Relaxed structures: TiAl3

Hydrostatic pressure was applied to TiAl3. The atoms and the lattice relaxed at each pressure.

TiAl3 (I4/mmm), at 1.5 GPa, relaxed in PBEsol (VASP):
{"group": "I4/mmm", "cell": {"a": 3.799, "c": 8.517}, "sites": [["Al", "2b", 0, 0, 0.5], ["Al", "4d", 0, 0.5, 0.25], ["Ti", "2a", 0, 0, 0]]}

TiAl3 (I4/mmm), at 1.5 GPa, relaxed in LDA (GPAW):
{"group": "I4/mmm", "cell": {"a": 3.769, "c": 8.443}, "sites": [["Al", "2b", 0, 0, 0.5], ["Al", "4d", 0, 0.5, 0.25], ["Ti", "2a", 0, 0, 0]]}

TiAl3 (I4/mmm), at 3 GPa, relaxed in PBEsol (VASP):
{"group": "I4/mmm", "cell": {"a": 3.784, "c": 8.48}, "sites": [["Al", "2b", 0, 0, 0.5], ["Al", "4d", 0, 0.5, 0.25], ["Ti", "2a", 0, 0, 0]]}

TiAl3 (I4/mmm), at 3 GPa, relaxed in LDA (GPAW):
{"group": "I4/mmm", "cell": {"a": 3.754, "c": 8.408}, "sites": [["Al", "2b", 0, 0, 0.5], ["Al", "4d", 0, 0.5, 0.25], ["Ti", "2a", 0, 0, 0]]}

TiAl3 (I4/mmm), at 4.5 GPa, relaxed in PBEsol (VASP):
{"group": "I4/mmm", "cell": {"a": 3.769, "c": 8.445}, "sites": [["Al", "2b", 0, 0, 0.5], ["Al", "4d", 0, 0.5, 0.25], ["Ti", "2a", 0, 0, 0]]}

TiAl3 (I4/mmm), at 4.5 GPa, relaxed in LDA (GPAW):
{"group": "I4/mmm", "cell": {"a": 3.74, "c": 8.375}, "sites": [["Al", "2b", 0, 0, 0.5], ["Al", "4d", 0, 0.5, 0.25], ["Ti", "2a", 0, 0, 0]]}

TiAl3 (I4/mmm), at 6 GPa, relaxed in PBEsol (VASP):
{"group": "I4/mmm", "cell": {"a": 3.755, "c": 8.412}, "sites": [["Al", "2b", 0, 0, 0.5], ["Al", "4d", 0, 0.5, 0.25], ["Ti", "2a", 0, 0, 0]]}

TiAl3 (I4/mmm), at 6 GPa, relaxed in LDA (GPAW):
{"group": "I4/mmm", "cell": {"a": 3.727, "c": 8.343}, "sites": [["Al", "2b", 0, 0, 0.5], ["Al", "4d", 0, 0.5, 0.25], ["Ti", "2a", 0, 0, 0]]}
